Relaxed structures: As2Se3

One point defect at a time was put into As2Se3: Se vacancy (site 1 of 3); Se vacancy (site 3 of 3). The perfect cell has 30 atoms. Its lattice was held, and the atoms relaxed.

A neutral Se vacancy (site 1 of 3) in As2Se3 (C2/m), 30-atom cell, relaxed in PBE+D3(BJ) (GPAW):
29
Lattice="0.7018 -5.6185 6.5646 -0.7018 -5.6185 -6.5646 9.259 0 -0.0015" pbc="T T T"
As 7.589 -5.618 -3.9
Se 2.781 -5.618 -3.654
Se 5.786 -7.435 -2.898
Se 5.786 -3.802 -2.898
As 0.943 -7.628 -2.596
As 0.943 -3.609 -2.596
Se 8.692 -5.618 -1.699
Se 8.751 -9.386 -1.614
Se 8.751 -1.85 -1.614
As 3.984 -9.353 -1.538
As 3.984 -1.884 -1.538
As 3.975 -5.618 -1.395
Se 2.635 -7.494 -0.378
Se 2.635 -3.743 -0.378
Se 6.691 -7.536 0.402
Se 6.691 -3.701 0.402
As 5.409 -5.618 1.388
As 5.225 -9.82 1.645
Se 0.537 -9.33 1.637
Se 0.506 -5.618 1.597
Se 0.537 -1.907 1.637
As 5.225 -1.417 1.645
As 8.186 -7.494 2.498
As 8.186 -3.743 2.498
Se 3.454 -7.489 2.905
Se 3.454 -3.748 2.905
Se 6.501 -5.618 3.624
As 1.734 -5.618 3.889
Se 3.376 -5.618 6.172

A neutral Se vacancy (site 3 of 3) in As2Se3 (C2/m), 30-atom cell, relaxed in PBE+D3(BJ) (GPAW):
29
Lattice="0.7018 -5.6185 6.5646 -0.7018 -5.6185 -6.5646 9.259 0 -0.0015" pbc="T T T"
Se 5.979 -5.618 -6.153
As 7.862 -5.618 -3.771
Se 2.784 -5.618 -3.711
Se 5.798 -7.492 -2.903
Se 5.798 -3.745 -2.903
As 0.954 -7.452 -2.737
As 0.954 -3.785 -2.737
Se 8.734 -9.315 -1.654
Se 8.734 -1.922 -1.654
As 3.946 -9.334 -1.454
As 3.945 -5.618 -1.52
As 3.946 -1.903 -1.454
Se 2.611 -7.462 -0.391
Se 2.611 -3.775 -0.391
Se 6.653 -7.472 0.372
Se 6.653 -3.764 0.372
As 5.348 -9.404 1.488
As 5.31 -5.618 1.461
As 5.348 -1.833 1.488
Se 0.513 -9.36 1.591
Se 0.477 -5.618 1.632
Se 0.513 -1.877 1.591
As 8.199 -7.475 2.652
As 8.199 -3.762 2.652
Se 3.41 -7.527 2.975
Se 3.41 -3.71 2.975
Se 6.478 -5.618 3.649
As 1.69 -5.618 3.955
Se 3.287 -5.618 6.193
